Monoclinic PbTiTa2Se8 from first principles

The starting structure is that of LaTaO4 (Cmc2_1), with La replaced by equal parts of Pb and Ti and O replaced by Se in one ordered arrangement.

Method
We optimised the atoms and lattice with plane-wave PBEsol in GPAW, keeping the symmetry.

Computing times, on virtual CPUs of a shared server
Method | k-points | One run
PBEsol (GPAW) | 5×5×4 | 3.6 min on 8 CPUs
One run is the wall time to compute the 12-atom cell from scratch, at fixed geometry with those k-points, plus any analysis of its bands, orbitals and charges, which differs between methods.

A machine-learned potential finds that this structure, once disturbed, distorts and gains at least 5 meV per atom.

Structure
The crystal is monoclinic (Cm). Its primitive cell in POSCAR format:
PbTiTa2Se8
1.0
2.496 9.3116 0.0062
-2.496 9.3116 0.0062
0 -0.8342 6.8467
Ti Se Ta Pb
1 8 2 1
Direct
0.2338 0.2338 0.0211
0.1042 0.1042 0.87
0.8943 0.8943 0.2823
0.523 0.523 0.101
0.4705 0.4705 0.5844
0.2762 0.2762 0.3601
0.7151 0.7151 0.9935
0.346 0.346 0.8753
0.6416 0.6416 0.4602
0.4108 0.4108 0.2274
0.5891 0.5891 0.7573
0.7955 0.7955 0.6007

Ta has 6 Se at 2.36 to 2.80 Å; Ti has 5 Se at 2.38 to 2.52 Å; Pb has 7 Se at 2.91 to 3.25 Å.

Properties
Property | PBEsol
Formation energy (eV/atom) | −0.569
Volume per atom (Å³) | 26.52

It has no band gap in PBEsol. The machine-learned potential PET-MAD-S 1.6 has no result, as it relaxes the crystal to another structure.